Relaxed structures: BiSbTe3

In a sheet of BiSbTe3, every Sb atom was replaced by Sc, Ga or In. Each began in the structure of BiSbTe3, and the atoms and the in-plane lattice relaxed within its symmetry.

A sheet of BiScTe3, relaxed in PBEsol (VASP):
10
Lattice="-12.0786 -0.0616 0 0.7321 -4.0802 0 0 0 16.8686" pbc="T T F"
Te -9.129 -1.638 6.006
Te -0.972 -2.28 6.631
Sc -10.347 -3.962 6.71
Te -4.909 -2.987 7.039
Sc -3.375 -0.606 7.421
Te -9.917 -3.885 9.508
Bi -0.355 -2.169 9.527
Bi -5.334 -3.063 9.982
Te -3.088 -0.554 10.136
Te -7.666 -1.376 10.382

A sheet of BiGaTe3, unstable to distortion according to a learned potential, relaxed in PBEsol (VASP):
10
Lattice="-12.3841 -0.131 0 0.727 -4.0518 0 0 0 16.7873" pbc="T T F"
Te -9.378 -1.683 5.763
Te -1.29 -2.323 6.715
Te -4.987 -2.986 6.942
Ga -9.541 -3.803 7.168
Ga -3.534 -0.634 7.46
Bi -0.673 -2.212 9.491
Te -10.39 -3.955 9.572
Bi -5.579 -3.092 9.791
Te -7.965 -1.429 9.932
Te -3.277 -0.588 10.123

A sheet of BiInTe3, unstable to distortion according to a learned potential, relaxed in PBEsol (VASP):
10
Lattice="-12.1233 -0.0114 0 0.7524 -4.1929 0 0 0 16.9044" pbc="T T F"
Te -8.947 -1.605 5.822
Te -1.134 -2.368 6.725
Te -5.104 -3.08 6.813
In -3.51 -0.63 7.346
In -8.813 -3.745 7.507
Bi -0.715 -2.292 9.568
Bi -5.445 -3.141 9.709
Te -10.313 -4.015 9.845
Te -7.849 -1.408 9.967
Te -3.369 -0.605 10.211

A sheet of BiGaTe3, held on the lattice of BiSbTe3, relaxed in PBEsol (VASP):
10
Lattice="-12.0909 0.0099 0 0.7578 -4.223 0 0 0 16.3972" pbc="T T F"
Te -8.968 -1.609 5.707
Te -1.281 -2.409 6.563
Te -4.961 -3.07 6.89
Ga -9.138 -3.819 7.034
Ga -3.519 -0.632 7.336
Bi -0.631 -2.293 9.328
Te -10.102 -3.992 9.405
Bi -5.434 -3.154 9.754
Te -7.779 -1.396 9.924
Te -3.2 -0.574 9.992
